Relaxed structures: TaRuRhGa

Films of TaRuRhGa with (100) faces were cut to different thicknesses. Each has the bulk's composition, and bare surfaces. The in-plane lattice was held at the bulk's, and all atoms relaxed.

The (100) surface of TaRuRhGa (I-4m2), 4.1 Å film, relaxed in r2SCAN:
8
Lattice="4.1508 0 0 0 6.8134 0 0 0 15.0613" pbc="T T F"
Ga 2.075 0.001 6.341
Rh 0 1.778 6.537
Ru 0 5.03 6.55
Ta 2.075 3.411 6.707
Ta 0 0.005 8.354
Ru 2.075 1.623 8.511
Rh 2.075 5.184 8.524
Ga 0 3.408 8.72

The (100) surface of TaRuRhGa (I-4m2), 4.1 Å film, relaxed in PBEsol:
8
Lattice="4.1237 0 0 0 6.8193 0 0 0 15.0613" pbc="T T F"
Ga 2.062 6.798 6.334
Rh 0 1.778 6.521
Ru 0 5.041 6.587
Ta 2.062 3.431 6.709
Ta 0 0.022 8.352
Ru 2.062 1.631 8.474
Rh 2.062 5.188 8.54
Ga 0 3.388 8.727

The (100) surface of TaRuRhGa (I-4m2), 6.2 Å film, relaxed in r2SCAN:
12
Lattice="4.1508 0 0 0 6.8134 0 0 0 17.1226" pbc="T T F"
Ga 2.075 0.003 6.349
Ta 2.075 3.388 6.53
Ru 0 5.105 6.542
Rh 0 1.739 6.571
Ru 2.075 1.722 8.561
Ga 0 3.432 8.561
Rh 2.075 5.054 8.561
Ta 0 6.796 8.561
Rh 0 1.739 10.552
Ta 2.075 3.388 10.592
Ru 0 5.105 10.58
Ga 2.075 0.003 10.774

The (100) surface of TaRuRhGa (I-4m2), 6.2 Å film, relaxed in PBEsol:
12
Lattice="4.1237 0 0 0 6.8193 0 0 0 17.1226" pbc="T T F"
Ga 2.062 0.001 6.358
Ta 2.062 3.402 6.539
Rh 0 1.733 6.581
Ru 0 5.101 6.567
Ru 2.062 1.732 8.561
Ga 0 3.427 8.561
Rh 2.062 5.065 8.561
Ta 0 6.808 8.561
Rh 0 1.733 10.542
Ta 2.062 3.402 10.584
Ru 0 5.101 10.556
Ga 2.062 0.001 10.764

The (100) surface of TaRuRhGa (I-4m2), 8.2 Å film, relaxed in r2SCAN:
16
Lattice="4.1508 0 0 0 6.8134 0 0 0 19.1839" pbc="T T F"
Ga 2.075 0.019 6.322
Ru 0 5.12 6.54
Rh 0 1.744 6.563
Ta 2.075 3.379 6.552
Ru 2.075 1.696 8.543
Ta 0 6.795 8.5
Ga 0 3.418 8.556
Rh 2.075 5.082 8.555
Ga 2.075 0.011 10.628
Rh 0 1.675 10.629
Ru 0 5.103 10.641
Ta 2.075 3.388 10.684
Ru 2.075 1.713 12.644
Rh 2.075 5.151 12.62
Ta 0 6.786 12.632
Ga 0 3.426 12.862

The (100) surface of TaRuRhGa (I-4m2), 8.2 Å film, relaxed in PBEsol:
16
Lattice="4.1237 0 0 0 6.8193 0 0 0 19.1839" pbc="T T F"
Ga 2.062 0.007 6.339
Rh 0 1.741 6.575
Ta 2.062 3.394 6.568
Ru 0 5.115 6.576
Ru 2.062 1.705 8.541
Ta 0 6.808 8.507
Ga 0 3.418 8.571
Rh 2.062 5.089 8.57
Ga 2.062 0.008 10.613
Rh 0 1.68 10.614
Ru 0 5.114 10.643
Ta 2.062 3.398 10.677
Ru 2.062 1.706 12.608
Rh 2.062 5.151 12.609
Ta 0 6.803 12.616
Ga 0 3.417 12.845

The (100) surface of TaRuRhGa (I-4m2), 10.3 Å film, relaxed in r2SCAN:
20
Lattice="4.1508 0 0 0 6.8134 0 0 0 21.2453" pbc="T T F"
Ga 2.075 0.025 6.313
Ta 2.075 3.372 6.507
Ru 0 5.141 6.537
Rh 0 1.744 6.561
Ru 2.075 1.712 8.538
Ga 0 3.422 8.531
Rh 2.075 5.066 8.548
Ta 0 6.801 8.507
Rh 0 1.704 10.623
Ta 2.075 3.383 10.623
Ru 0 5.09 10.623
Ga 2.075 6.798 10.623
Ru 2.075 1.712 12.707
Ga 0 3.422 12.714
Rh 2.075 5.066 12.697
Ta 0 6.801 12.738
Rh 0 1.744 14.684
Ta 2.075 3.372 14.738
Ru 0 5.141 14.708
Ga 2.075 0.025 14.932

The (100) surface of TaRuRhGa (I-4m2), 10.3 Å film, relaxed in PBEsol:
20
Lattice="4.1237 0 0 0 6.8193 0 0 0 21.2453" pbc="T T F"
Ga 2.062 0.014 6.34
Ta 2.062 3.388 6.533
Rh 0 1.741 6.583
Ru 0 5.134 6.579
Ru 2.062 1.717 8.548
Ta 0 6.811 8.523
Ga 0 3.42 8.554
Rh 2.062 5.075 8.566
Rh 0 1.703 10.623
Ta 2.062 3.39 10.623
Ru 0 5.101 10.623
Ga 2.062 6.809 10.623
Ru 2.062 1.717 12.697
Ga 0 3.42 12.692
Rh 2.062 5.075 12.679
Ta 0 6.811 12.723
Rh 0 1.741 14.662
Ta 2.062 3.388 14.712
Ru 0 5.134 14.666
Ga 2.062 0.014 14.906

The (100) surface of TaRuRhGa (I-4m2), 10.3 Å film, relaxed in r2SCAN+SOC:
20
Lattice="4.1509 0 0 0 6.8107 0 0 0 21.2453" pbc="T T F"
Ga 2.075 0.025 6.312
Ta 2.075 3.373 6.51
Ru 0 5.134 6.535
Rh 0 1.741 6.56
Ru 2.075 1.71 8.54
Ga 0 3.42 8.531
Rh 2.075 5.067 8.547
Ta 0 6.799 8.507
Rh 0 1.703 10.623
Ta 2.075 3.384 10.623
Ru 0 5.087 10.623
Ga 2.075 6.796 10.623
Ru 2.075 1.71 12.705
Ga 0 3.42 12.714
Rh 2.075 5.067 12.698
Ta 0 6.799 12.738
Rh 0 1.741 14.685
Ta 2.075 3.373 14.736
Ru 0 5.134 14.71
Ga 2.075 0.025 14.933
